Computed properties of TaReB4 (P-6m2)

This crystal was derived from NbReB4 (P-6m2; itself made from WB2 by substitution) by replacing Nb by Ta.

LDA: plane-wave DFT (Quantum ESPRESSO), gave the structure
SevenNet-l3i5: machine-learned potential, relaxed for itself
PBE: plane-wave DFT (VASP), relaxed for itself

Computing times, on virtual CPUs of a shared server
Method | k-points | One run
LDA (Quantum ESPRESSO) | 13×13×2 | 2.2 min on 8 CPUs
PBE (VASP) | 13×13×2 | not given
r2SCAN+rVV10 (VASP) | 13×13×2 | not given
SevenNet-l3i5 | n/a | 1.3 s on 1 CPU
One run is the wall time to compute the 12-atom cell from scratch, at fixed geometry with those k-points, plus any analysis of its bands, orbitals and charges, which differs between methods.

The density of states is a broadened average over interpolated bands, and can be 20% or more from the value at the Fermi level itself.

The crystal is hexagonal (P-6m2). Its primitive cell in fractional coordinates:
a, b, c = 2.992, 2.992, 14.019 Å; α, β, γ = 90°, 90°, 120°
B 0 0 0.2766
B 0.3333 0.6667 0.2345
B 0.6667 0.3333 0
B 0 0 0.7234
B 0.3333 0.6667 0
B 0.3333 0.6667 0.7655
B 0 0 0.5
B 0.6667 0.3333 0.5
Ta 0 0 0.8816
Ta 0 0 0.1184
Re 0.3333 0.6667 0.3896
Re 0.3333 0.6667 0.6104

Method | Formation energy (eV/atom) | Volume per atom (Å³) | Density of states within 0.4 eV of E_F (states/eV per atom)
LDA | −0.404 | 9.06 | 0.28
SevenNet-l3i5 | −0.335 | 9.45 | n/a
PBE | −0.361 | 9.42 | 0.29

It has no band gap in LDA, and the states at the Fermi level are mainly Re d and Ta d. All-electron WC in the program Elk has no result, as it failed a test of convergence.

At 0 K, SevenNet-l3i5 finds it unstable, with imaginary vibration at the zone centre (down to 198i cm⁻¹).